Magnetic moments of BaCoPO5 (C2)

The starting structure is that of SrBPO5 (P3121), with B replaced by Co, and Sr replaced by Ba.

Method
VASP relaxed the atoms and the lattice in PBE+U, with PBE PAW potentials (O, P, Co, Ba_sv_GW), a 520 eV cutoff, Gaussian smearing of 0.05 eV, U = 3.32 eV on Co d and 4×4×3 k-points along the computed cell's own vectors. r2SCAN was run once at that geometry, with no U, from the same starting spins. The spins are collinear and spin–orbit coupling is left out, so no moment has an orbital part. An atom's moment is the part within a sphere round it, so the atoms' moments needn't add up to the cell's. In a test, such moments on V to Ni lay typically 0.2 to 0.4 μB from measured ordered moments. In a test, a search of spin orders like the one below ended with antiparallel spins for three in four known antiferromagnets, and with parallel ones for seven in eight ferromagnets.

Computing times, on virtual CPUs of a shared server
Method | k-points | Work | Runs | Total CPU time
PBE+U (VASP) | 4×4×3 | 1 cell of 24 atoms, relaxed | 20 | 17 h
r2SCAN (VASP) | 4×4×3 | 1 cell of 24 atoms, fixed geometry | 1 | 1.8 h
A total includes any relaxation, mostly from another method's geometry, and further runs for band edges, spin states, other properties or references, whose cells and meshes can differ.

The relaxed crystal lies within 0.1 Å of the higher symmetry P3121. In a test of crystals so near a higher symmetry, about one in twenty had stopped over 1 meV per atom short of its minimum. The PBE+U formation energy is against the pure elements, each relaxed by the same method but with no U on Co. It includes the fitted corrections of Wang et al. (2021) that the Materials Project uses: −0.687 eV for each O and −1.638 eV for each Co. In a test on known compounds, such values lay typically 0.05 eV per atom from measured enthalpies, and over 0.18 in one case of ten. It doesn't show whether the crystal is stable against other compounds.

Structure
The crystal is monoclinic (C2). Its 24-atom cell in JSON:
{"lattice_angstrom": [[7.5155, 0.0, 0.0], [-3.7577, 6.451, -0.0082], [0.0, -0.0092, 7.3872]], "species": ["O", "O", "O", "O", "O", "O", "O", "O", "O", "O", "O", "O", "O", "O", "O", "P", "P", "P", "Co", "Co", "Co", "Ba", "Ba", "Ba"], "fractional": [[0.0034, 0.1037, 0.6639], [0.8997, 0.8963, 0.0027], [0.1036, 0.0, 0.3333], [0.466, 0.5865, 0.8577], [0.4144, 0.8776, 0.1914], [0.1213, 0.5336, 0.5249], [0.3681, 0.2136, 0.8922], [0.784, 0.1536, 0.2222], [0.8459, 0.6266, 0.5532], [0.1545, 0.7864, 0.7745], [0.6303, 0.8464, 0.4445], [0.2192, 0.3734, 0.1134], [0.5878, 0.4664, 0.1418], [0.5368, 0.1224, 0.4753], [0.8794, 0.4135, 0.809], [0.0003, 0.5775, 0.6662], [0.5786, 0.0, 0.3333], [0.4228, 0.4225, 0.0005], [0.8974, 0.8975, 0.5012], [0.9998, 0.1025, 0.1655], [0.0936, 0.0, 0.8333], [0.0014, 0.5954, 0.1695], [0.5855, 0.0, 0.8333], [0.406, 0.4046, 0.4971]]}

Spin moments in μB, in the same order of atoms:
PBE+U: 0.00 0.00 0.46 0.00 0.02 0.00 −0.11 0.12 0.13 −0.11 0.12 0.13 0.00 0.02 0.00 0.00 0.00 0.00 2.93 2.93 −2.85 0.00 0.00 0.00
r2SCAN: −0.01 −0.01 0.51 0.00 0.03 0.00 −0.12 0.14 0.14 −0.12 0.14 0.14 0.00 0.03 0.00 0.00 0.00 0.00 2.85 2.85 −2.75 0.00 0.00 0.00

Results
Property | Method and value
Net spin moment of the 24-atom cell | PBE+U gives 4.00 μB, r2SCAN gives 4.00 μB
Formation energy | PBE+U gives −2.572 eV/atom
Volume | PBE+U gives 14.92 Å³ per atom

In PBE+U the state given has antiparallel spins that don't cancel, and a gap at the computed k-points. Its spins started with sizes of 4 μB on Co. The crystal was first relaxed from a start with parallel spins, and one other pattern of signs was then tried at that geometry. That lay 97 meV per atom of Co below the first state, so it was relaxed in its turn and is the one given. The first had parallel spins, with a net moment of 12.00 μB for this cell. An order that wasn't tried may lie lower. The relaxation kept the symmetry of the atoms and their starting spins. Any distortions of under 0.02 Å were then averaged out. The crystal started in the space group P3121 and ended in C2. That change may belong to this one state at 0 K, and need not be seen in a sample.